Relaxed structures: Pd5Sn2

In Pd5Sn2, one Sn atom in 8 was replaced by In or Bi. All runs used one cell of 28 atoms, in which the atoms and the lattice relaxed.

Pd5Sn2 (C2/c), relaxed in r2SCAN:
{"group": "C2/c", "cell": {"a": 8.657, "b": 12.579, "c": 5.696, "beta": 130.8}, "sites": [["Pd", "4e", 0, 0.0001, 0.25], ["Pd", "4e", 0, 0.2302, 0.75], ["Pd", "4e", 0, 0.2303, 0.25], ["Pd", "8f", 0.1863, 0.4, 0.6879], ["Sn", "8f", 0.2212, 0.381, 0.2225]]}

Pd5Sn2 (C2/c), relaxed in PBEsol:
{"group": "C2/c", "cell": {"a": 8.611, "b": 12.455, "c": 5.666, "beta": 130.86}, "sites": [["Pd", "4e", 0, 0, 0.25], ["Pd", "4e", 0, 0.2294, 0.75], ["Pd", "4e", 0, 0.2295, 0.25], ["Pd", "8f", 0.1913, 0.397, 0.6926], ["Sn", "8f", 0.2178, 0.3823, 0.2188]]}

Pd5Sn2 (C2/c), relaxed in HSE06:
{"group": "C2/c", "cell": {"a": 8.624, "b": 12.623, "c": 5.644, "beta": 130.36}, "sites": [["Pd", "4e", 0, 0.0002, 0.25], ["Pd", "4e", 0, 0.2306, 0.75], ["Pd", "4e", 0, 0.2309, 0.25], ["Pd", "8f", 0.176, 0.4056, 0.679], ["Sn", "8f", 0.226, 0.3789, 0.2279]]}

Pd5Sn2 (C2/c), relaxed in HISS:
{"group": "C2/c", "cell": {"a": 8.604, "b": 12.633, "c": 5.617, "beta": 130.38}, "sites": [["Pd", "4e", 0, 0.0002, 0.25], ["Pd", "4e", 0, 0.2311, 0.75], ["Pd", "4e", 0, 0.2313, 0.25], ["Pd", "8f", 0.1718, 0.4078, 0.6742], ["Sn", "8f", 0.2279, 0.3783, 0.2292]]}

In substituting for Sn in Pd5Sn2 (C2/c), 1 in 8, relaxed in r2SCAN:
28
Lattice="3.3256 6.2509 -2.8216 -3.2552 6.2294 2.8559 6.5982 0.0527 5.6981" pbc="T T T"
Pd 3.315 6.256 -1.408
Sn 1.41 4.906 0.029
Pd 1.359 7.635 0.048
Pd 0.147 2.878 1.433
Pd 3.148 3.392 1.439
Pd 3.533 9.126 1.448
Pd -0.12 9.628 1.439
Pd 3.349 6.258 1.461
Sn 1.927 1.359 2.837
Sn 5.113 4.637 2.845
Pd 4.622 1.414 2.863
Sn -1.47 4.611 2.865
Pd 1.189 5.118 2.857
Pd 7.763 5.172 2.865
Pd -1.135 7.377 2.864
Pd 5.491 7.398 2.88
In 1.542 7.896 2.871
Sn 8.142 7.912 2.884
Pd 2.044 11.087 2.855
Sn 4.753 11.163 2.873
Pd 6.751 2.926 4.289
Pd 3.183 3.394 4.28
Pd 3.337 6.271 4.27
Pd 3.526 9.145 4.302
Pd 6.524 9.661 4.296
Pd 5.317 4.919 5.697
Sn 5.259 7.646 5.724
Pd 3.343 6.274 7.145

In substituting for Sn in Pd5Sn2 (C2/c), 1 in 8, relaxed in PBEsol:
28
Lattice="3.3179 6.1888 -2.8123 -3.2254 6.1498 2.8333 6.5593 0.058 5.6644" pbc="T T T"
Pd 3.311 6.192 -1.408
Sn 1.371 4.897 0.023
Pd 1.411 7.614 0.034
Pd 0.187 2.834 1.422
Pd 3.105 3.368 1.427
Pd 3.337 6.193 1.445
Pd 3.555 9.018 1.428
Pd -0.13 9.523 1.424
Sn 1.959 1.3 2.82
Pd 4.647 1.47 2.838
Sn -1.45 4.537 2.843
Sn 5.096 4.576 2.825
Pd 1.201 5.055 2.84
Pd 7.737 5.12 2.846
Pd -1.123 7.291 2.836
In 1.543 7.821 2.845
Pd 2.005 10.899 2.834
Sn 4.703 11.088 2.845
Pd 5.465 7.325 2.85
Sn 8.104 7.852 2.858
Pd 3.333 6.202 4.238
Pd 6.747 2.892 4.258
Pd 3.138 3.368 4.253
Pd 3.552 9.033 4.266
Pd 6.464 9.568 4.262
Pd 5.246 4.799 5.665
Sn 5.281 7.517 5.682
Pd 3.33 6.202 7.097

In substituting for Sn in Pd5Sn2 (C2/c), 1 in 8, relaxed in HSE06:
28
Lattice="3.3164 6.2893 -2.8173 -3.2849 6.2789 2.8305 6.5878 0.0231 5.6323" pbc="T T T"
Pd 3.306 6.288 -1.416
Sn 1.443 4.883 0.011
Pd 1.259 7.594 0.007
Pd 0.108 2.894 1.414
Pd 3.161 3.401 1.415
Pd 3.327 6.289 1.425
Pd 3.477 9.185 1.411
Pd -0.127 9.69 1.41
Pd 4.539 1.317 2.821
Sn 1.869 1.412 2.811
Sn -1.505 4.645 2.844
Sn 5.081 4.657 2.806
Pd 1.122 5.178 2.81
Pd 7.701 5.215 2.808
Pd -1.126 7.388 2.834
Pd 5.503 7.397 2.838
In 1.525 7.938 2.823
Sn 8.127 7.932 2.819
Pd 2.081 11.247 2.819
Sn 4.763 11.171 2.813
Pd 6.7 2.925 4.229
Pd 3.198 3.396 4.232
Pd 3.312 6.293 4.218
Pd 3.465 9.198 4.241
Pd 6.515 9.701 4.227
Pd 5.369 5.019 5.647
Sn 5.173 7.728 5.654
Pd 3.302 6.297 7.065

In substituting for Sn in Pd5Sn2 (C2/c), 1 in 8, relaxed in HISS:
28
Lattice="3.2966 6.3037 -2.815 -3.2899 6.3016 2.8181 6.5536 0.0058 5.5951" pbc="T T T"
Pd 3.286 6.299 -1.418
Sn 1.459 4.854 0.001
Pd 1.186 7.55 -0.015
Pd 0.068 2.903 1.405
Pd 3.172 3.399 1.4
Pd 3.299 6.3 1.403
Pd 3.412 9.21 1.392
Pd -0.115 9.711 1.396
Pd 4.465 1.246 2.793
Sn 1.824 1.451 2.796
Sn -1.513 4.683 2.834
Sn 5.046 4.686 2.783
Pd 1.095 5.188 2.785
Pd 7.648 5.215 2.775
Pd -1.134 7.409 2.821
Pd 5.469 7.41 2.815
In 1.5 7.929 2.796
Sn 8.076 7.912 2.783
Sn 4.752 11.152 2.78
Pd 2.101 11.342 2.8
Pd 6.625 2.924 4.196
Pd 3.209 3.39 4.205
Pd 3.283 6.299 4.192
Pd 3.397 9.221 4.208
Pd 6.496 9.711 4.189
Pd 5.381 5.082 5.622
Sn 5.097 7.776 5.618
Pd 3.263 6.304 7.02

Bi substituting for Sn in Pd5Sn2 (C2/c), 1 in 8, relaxed in r2SCAN:
28
Lattice="3.2429 6.2525 -2.8479 -3.337 6.3048 2.8539 6.6001 -0.0467 5.7251" pbc="T T T"
Pd 3.242 6.253 -1.396
Pd 1.079 7.416 -0.052
Sn 1.454 4.647 0.018
Pd -0.193 2.899 1.448
Pd 3.254 6.242 1.416
Pd 0.03 9.691 1.419
Pd 3.392 3.376 1.463
Pd 3.086 9.149 1.454
Sn 1.768 1.617 2.875
Pd 1.305 4.794 2.88
Sn -1.426 4.939 2.866
Sn 5.149 4.878 2.875
Pd 7.844 4.868 2.9
Bi 1.292 7.605 2.884
Pd 5.22 7.621 2.875
Sn 7.921 7.605 2.896
Pd -1.472 7.751 2.866
Sn 4.709 10.913 2.894
Pd 2.059 11.402 2.86
Pd 4.428 1.115 2.967
Pd 6.417 2.861 4.305
Pd 3.406 3.377 4.32
Pd 3.261 6.248 4.341
Pd 3.112 9.167 4.316
Pd 6.631 9.637 4.313
Pd 5.408 5.108 5.748
Sn 5.021 7.867 5.733
Pd 3.256 6.258 7.16

Bi substituting for Sn in Pd5Sn2 (C2/c), 1 in 8, relaxed in PBEsol:
28
Lattice="3.2148 6.168 -2.8325 -3.3353 6.2342 2.8397 6.5597 -0.0597 5.6834" pbc="T T T"
Pd 3.212 6.171 -1.387
Sn 1.437 4.56 0.019
Pd 1.063 7.319 -0.047
Pd -0.247 2.856 1.439
Pd 3.42 3.336 1.448
Pd 3.22 6.161 1.406
Pd 3 9.017 1.442
Pd 0.051 9.579 1.416
Pd 2.018 11.264 2.847
Pd 4.408 1.088 2.931
Sn 1.757 1.621 2.856
Pd 1.334 4.66 2.857
Pd 7.844 4.717 2.87
Sn -1.392 4.929 2.854
Sn 5.155 4.864 2.856
Bi 1.215 7.449 2.862
Sn 7.813 7.44 2.867
Pd 5.115 7.593 2.856
Pd -1.528 7.727 2.857
Sn 4.654 10.739 2.867
Pd 6.332 2.805 4.274
Pd 3.422 3.336 4.289
Pd 3.224 6.164 4.31
Pd 3.026 9.032 4.287
Pd 6.611 9.514 4.281
Pd 5.361 5.042 5.71
Sn 4.975 7.788 5.697
Pd 3.22 6.176 7.111

Bi substituting for Sn in Pd5Sn2 (C2/c), 1 in 8, relaxed in HSE06:
28
Lattice="3.2737 6.3047 -2.8226 -3.3156 6.3206 2.8081 6.6324 -0.0286 5.6805" pbc="T T T"
Pd 3.279 6.303 -1.388
Pd 1.072 7.42 -0.06
Sn 1.487 4.685 0.01
Pd -0.126 2.919 1.426
Pd 3.282 6.288 1.405
Pd 3.177 9.224 1.432
Pd 0.047 9.734 1.394
Pd 3.359 3.399 1.453
Sn 1.766 1.615 2.846
Sn 5.135 4.847 2.845
Sn -1.453 4.897 2.819
Pd 5.372 7.56 2.826
Pd -1.344 7.67 2.805
Pd 2.158 11.506 2.825
Pd 4.402 1.096 2.946
Pd 1.247 4.942 2.861
Pd 7.803 5.033 2.895
Bi 1.394 7.728 2.855
Sn 8.042 7.744 2.872
Sn 4.791 10.998 2.869
Pd 6.499 2.895 4.266
Pd 3.392 3.398 4.276
Pd 3.307 6.294 4.288
Pd 3.216 9.232 4.261
Pd 6.669 9.7 4.27
Pd 5.493 5.179 5.684
Sn 5.072 7.909 5.663
Pd 3.301 6.291 7.084

Bi substituting for Sn in Pd5Sn2 (C2/c), 1 in 8, relaxed in HISS:
28
Lattice="3.287 6.3208 -2.7938 -3.3053 6.3305 2.7927 6.6363 -0.0101 5.6368" pbc="T T T"
Pd 3.281 6.316 -1.379
Sn 1.461 4.8 0.016
Pd 1.107 7.492 -0.032
Pd -0.003 2.925 1.42
Pd 3.219 3.418 1.447
Pd 3.303 6.309 1.416
Pd 3.353 9.266 1.431
Pd -0.087 9.742 1.395
Sn 1.798 1.525 2.822
Sn 5.088 4.741 2.823
Sn -1.521 4.767 2.811
Pd 1.116 5.152 2.829
Pd 5.498 7.442 2.82
Pd -1.193 7.495 2.808
Bi 1.491 7.91 2.84
Pd 2.167 11.487 2.81
Pd 4.436 1.172 2.911
Pd 7.71 5.204 2.869
Sn 8.117 7.895 2.858
Sn 4.804 11.134 2.855
Pd 6.629 2.921 4.239
Pd 3.278 3.406 4.241
Pd 3.318 6.315 4.242
Pd 3.379 9.273 4.237
Pd 6.58 9.723 4.245
Pd 5.468 5.141 5.643
Sn 5.111 7.839 5.633
Pd 3.316 6.322 7.049
